Relaxed structures: GaSe

In GaSe, one Se atom in 14 (site 2 of 2) was replaced by Si, Fe or Co. All runs used one cell of 28 atoms, in which the atoms and the lattice relaxed.

Si substituting for Se (site 2 of 2) in GaSe (R3m), 1 in 14, relaxed in r2SCAN+D3(BJ):
{"group": "R3", "cell": {"a": 10.02, "c": 23.543}, "sites": [["Ga", "3a", 0, 0, 0.8518], ["Ga", "3a", 0, 0, 0.9544], ["Ga", "9b", 0.0433, 0.2362, 0.6217], ["Ga", "9b", 0.0462, 0.2374, 0.5187], ["Ga", "9b", 0.1384, 0.7161, 0.9591], ["Ga", "9b", 0.1411, 0.7147, 0.8538], ["Se", "3a", 0, 0, 0.1398], ["Se", "9b", 0.0422, 0.2328, 0.0035], ["Se", "9b", 0.0479, 0.2388, 0.8041], ["Se", "9b", 0.1428, 0.7083, 0.337], ["Se", "9b", 0.143, 0.7129, 0.1369], ["Si", "3a", 0, 0, 0.3217]]}

Si substituting for Se (site 2 of 2) in GaSe (R3m), 1 in 14, relaxed in rVV10:
{"group": "R3", "cell": {"a": 10.264, "c": 23.474}, "sites": [["Ga", "3a", 0, 0, 0.7073], ["Ga", "3a", 0, 0, 0.8122], ["Ga", "9b", 0.0439, 0.2365, 0.4797], ["Ga", "9b", 0.0464, 0.2375, 0.3744], ["Ga", "9b", 0.1416, 0.7149, 0.8182], ["Ga", "9b", 0.1421, 0.7143, 0.7101], ["Se", "3a", 0, 0, 0.9937], ["Se", "9b", 0.0427, 0.2329, 0.8625], ["Se", "9b", 0.0483, 0.2392, 0.6588], ["Se", "9b", 0.143, 0.7088, 0.1961], ["Se", "9b", 0.1433, 0.7129, 0.9915], ["Si", "3a", 0, 0, 0.1854]]}

Si substituting for Se (site 2 of 2) in GaSe (R3m), 1 in 14, relaxed in r2SCAN+rVV10:
{"group": "R3", "cell": {"a": 10.024, "c": 23.526}, "sites": [["Ga", "3a", 0, 0, 0.7088], ["Ga", "3a", 0, 0, 0.8116], ["Ga", "9b", 0.0432, 0.2362, 0.4789], ["Ga", "9b", 0.0462, 0.2374, 0.3758], ["Ga", "9b", 0.1383, 0.7161, 0.8163], ["Ga", "9b", 0.141, 0.7147, 0.7109], ["Se", "3a", 0, 0, 0.9967], ["Se", "9b", 0.0422, 0.2327, 0.8609], ["Se", "9b", 0.0478, 0.2388, 0.661], ["Se", "9b", 0.1428, 0.7082, 0.1944], ["Se", "9b", 0.143, 0.7129, 0.9938], ["Si", "3a", 0, 0, 0.1791]]}

Fe substituting for Se (site 2 of 2) in GaSe (R3m), 1 in 14, spin-polarized, relaxed in r2SCAN+D3(BJ):
{"group": "R3", "cell": {"a": 9.902, "c": 23.169}, "sites": [["Fe", "3a", 0, 0, 0.359], ["Ga", "3a", 0, 0, 0.8508], ["Ga", "3a", 0, 0, 0.9545], ["Ga", "9b", 0.0488, 0.2385, 0.5178], ["Ga", "9b", 0.0508, 0.2388, 0.6219], ["Ga", "9b", 0.1467, 0.7108, 0.8519], ["Ga", "9b", 0.161, 0.7051, 0.9583], ["Se", "3a", 0, 0, 0.1308], ["Se", "9b", 0.0511, 0.2407, 0.8025], ["Se", "9b", 0.0516, 0.2421, 0.0026], ["Se", "9b", 0.1444, 0.7181, 0.3377], ["Se", "9b", 0.1468, 0.7143, 0.1331]]}

Fe substituting for Se (site 2 of 2) in GaSe (R3m), 1 in 14, spin-polarized, relaxed in rVV10:
{"group": "R3", "cell": {"a": 10.155, "c": 23.079}, "sites": [["Fe", "3a", 0, 0, 0.0596], ["Ga", "3a", 0, 0, 0.4738], ["Ga", "3a", 0, 0, 0.5796], ["Ga", "9b", 0.0363, 0.833, 0.1338], ["Ga", "9b", 0.0439, 0.8154, 0.244], ["Ga", "9b", 0.1439, 0.428, 0.5792], ["Ga", "9b", 0.1461, 0.4276, 0.4726], ["Se", "3a", 0, 0, 0.3014], ["Se", "9b", 0.0474, 0.8154, 0.9659], ["Se", "9b", 0.0524, 0.8122, 0.7557], ["Se", "9b", 0.1428, 0.4247, 0.0914], ["Se", "9b", 0.144, 0.4251, 0.2951]]}

Fe substituting for Se (site 2 of 2) in GaSe (R3m), 1 in 14, spin-polarized, relaxed in r2SCAN+rVV10:
{"group": "R3", "cell": {"a": 9.906, "c": 23.16}, "sites": [["Fe", "3a", 0, 0, 0.3596], ["Ga", "3a", 0, 0, 0.8507], ["Ga", "3a", 0, 0, 0.9545], ["Ga", "9b", 0.0488, 0.2385, 0.5177], ["Ga", "9b", 0.0508, 0.2388, 0.622], ["Ga", "9b", 0.1468, 0.7108, 0.8518], ["Ga", "9b", 0.1611, 0.705, 0.9584], ["Se", "3a", 0, 0, 0.1305], ["Se", "9b", 0.0511, 0.2408, 0.8023], ["Se", "9b", 0.0516, 0.2421, 0.0028], ["Se", "9b", 0.1444, 0.7181, 0.3379], ["Se", "9b", 0.1469, 0.7143, 0.1328]]}

Co substituting for Se (site 2 of 2) in GaSe (R3m), 1 in 14, spin-polarized, relaxed in r2SCAN+D3(BJ):
{"group": "R3", "cell": {"a": 9.876, "c": 23.188}, "sites": [["Co", "3a", 0, 0, 0.3572], ["Ga", "3a", 0, 0, 0.8515], ["Ga", "3a", 0, 0, 0.9551], ["Ga", "9b", 0.049, 0.2386, 0.5183], ["Ga", "9b", 0.0515, 0.2396, 0.6224], ["Ga", "9b", 0.1473, 0.7098, 0.8513], ["Ga", "9b", 0.1644, 0.7034, 0.9576], ["Se", "3a", 0, 0, 0.1295], ["Se", "9b", 0.0511, 0.2407, 0.8029], ["Se", "9b", 0.0546, 0.2444, 0.0026], ["Se", "9b", 0.1435, 0.7194, 0.3379], ["Se", "9b", 0.147, 0.7144, 0.1334]]}

Co substituting for Se (site 2 of 2) in GaSe (R3m), 1 in 14, spin-polarized, relaxed in rVV10:
{"group": "R3", "cell": {"a": 10.152, "c": 23.085}, "sites": [["Co", "3a", 0, 0, 0.7849], ["Ga", "3a", 0, 0, 0.1874], ["Ga", "3a", 0, 0, 0.2937], ["Ga", "9b", 0.0369, 0.8334, 0.8486], ["Ga", "9b", 0.0434, 0.8135, 0.9581], ["Ga", "9b", 0.1442, 0.4285, 0.2931], ["Ga", "9b", 0.1459, 0.4275, 0.1863], ["Se", "3a", 0, 0, 0.0145], ["Se", "9b", 0.0478, 0.8137, 0.6789], ["Se", "9b", 0.0524, 0.8115, 0.4699], ["Se", "9b", 0.143, 0.4246, 0.8052], ["Se", "9b", 0.1438, 0.4255, 0.0089]]}

Co substituting for Se (site 2 of 2) in GaSe (R3m), 1 in 14, spin-polarized, relaxed in r2SCAN+rVV10:
{"group": "R3", "cell": {"a": 9.881, "c": 23.17}, "sites": [["Co", "3a", 0, 0, 0.2151], ["Ga", "3a", 0, 0, 0.7085], ["Ga", "3a", 0, 0, 0.8122], ["Ga", "9b", 0.049, 0.2386, 0.3753], ["Ga", "9b", 0.0516, 0.2397, 0.4796], ["Ga", "9b", 0.1473, 0.7097, 0.7084], ["Ga", "9b", 0.1646, 0.7032, 0.8149], ["Se", "3a", 0, 0, 0.9863], ["Se", "9b", 0.0513, 0.2408, 0.6598], ["Se", "9b", 0.0546, 0.2445, 0.8599], ["Se", "9b", 0.1436, 0.7194, 0.1952], ["Se", "9b", 0.1472, 0.7144, 0.9902]]}
